Relaxed structures: WRh3

Films of WRh3 with (0001) faces were cut to different thicknesses. Each has the bulk's composition, and bare surfaces. The in-plane lattice was held at the bulk's, and all atoms relaxed.

The (0001) surface of WRh3 (P63/mmc), 4.4 Å film, relaxed in PBE (VASP):
8
Lattice="5.5046 0 0 -2.7523 4.7672 0 0 0 15.1876" pbc="T T F"
Rh 0 1.619 6.508
Rh -1.35 3.958 6.508
Rh 1.35 3.958 6.508
W 2.752 1.589 6.695
W 0 3.178 8.493
Rh 1.402 0.809 8.68
Rh 4.103 0.809 8.68
Rh 2.752 3.148 8.68

The (0001) surface of WRh3 (P63/mmc), 6.6 Å film, relaxed in PBE (VASP):
12
Lattice="5.5046 0 0 -2.7523 4.7672 0 0 0 17.3752" pbc="T T F"
Rh 0 1.642 6.526
Rh -1.33 3.946 6.526
Rh 1.33 3.946 6.526
W 2.752 1.589 6.634
Rh 1.351 0.78 8.688
Rh 4.153 0.78 8.688
W 0 3.178 8.688
Rh 2.752 3.207 8.688
W 2.752 1.589 10.741
Rh 0 1.642 10.85
Rh -1.33 3.946 10.85
Rh 1.33 3.946 10.85

The (0001) surface of WRh3 (P63/mmc), 8.8 Å film, relaxed in PBE (VASP):
16
Lattice="5.5046 0 0 -2.7523 4.7672 0 0 0 19.5629" pbc="T T F"
Rh 0 1.639 6.51
Rh -1.333 3.948 6.51
Rh 1.333 3.948 6.51
W 2.752 1.589 6.648
W 0 3.178 8.616
Rh 1.365 0.788 8.68
Rh 4.14 0.788 8.68
Rh 2.752 3.191 8.68
Rh 0 1.576 10.882
W 2.752 1.589 10.946
Rh -1.388 3.979 10.882
Rh 1.388 3.979 10.882
W 0 3.178 12.915
Rh 1.419 0.819 13.053
Rh 4.085 0.819 13.053
Rh 2.752 3.128 13.053
